Computed properties of BaLaAgS3 (P21/m)

The starting structure is a calculated one from the Open Quantum Materials Database.

We optimised the atoms and lattice with plane-wave HSE06 in our DFT code, keeping the symmetry. We then ran r2SCAN+D4+SOC (our DFT code) and the hybrid HISS+SOC (our DFT code) on the result. For comparison we relaxed it with r2SCAN (our DFT code).

Computing times, on virtual CPUs of a shared AMD EPYC server
Method | k-points | One run
HSE06 (our DFT code) | 3×6×3 | 1.8 min on 2 CPUs
HSE06 (VASP) | 2×4×2 | not given
r2SCAN (our DFT code) | 3×6×3 | 61 s on 1 CPU
r2SCAN+D4+SOC (our DFT code) | 3×6×3 | 84 s on 2 CPUs
HISS+SOC (our DFT code) | 2×3×2 | 3.4 min on 4 CPUs
One run is the wall time to compute the 12-atom cell from scratch, at fixed geometry with those k-points, plus any analysis of its bands, orbitals and charges, which differs between methods. Semilocal runs correct the energies, forces and stresses of HSE06 (VASP) for a coarse k-mesh, and a single run's time leaves them out.

The formation energy's elemental references include the S8 molecule. HISS is a doubly range-separated hybrid on PBE, with exact exchange only at middle range.

The crystal is monoclinic, P21/m (No. 11), with a = 7.375 Å, b = 4.301 Å, c = 9.676 Å, β = 96.6°. Its sites are S 2e (0.030, 1/4, 0.652), 2e (0.508, 1/4, 0.647), 2e (0.255, 1/4, 0.068); Ag 2e (0.072, 3/4, 0.105); Ba 2e (0.685, 1/4, 0.175); La 2e (0.243, 1/4, 0.402). La has 7 S at 2.89 to 3.25 Å.

Band gap (eV): HSE06 gives 2.37, r2SCAN gives 1.81, r2SCAN+D4+SOC gives 1.81, HISS+SOC gives 2.69
Formation energy (eV/atom): HSE06 gives −1.847, r2SCAN gives −1.933
Volume per atom (Å³): HSE06 gives 25.41, r2SCAN gives 25.52
Harmonic-mean electron mass (m_e): r2SCAN gives 0.774, r2SCAN+D4+SOC gives 0.783
Harmonic-mean hole mass (m_e): r2SCAN gives 0.79, r2SCAN+D4+SOC gives 0.80

In HSE06 the gap is direct; the valence edge is mainly S p and Ag d; the conduction edge is mainly La d and Ba d.

At 0 K, PBEsol in our DFT code finds no imaginary vibration at the zone centre.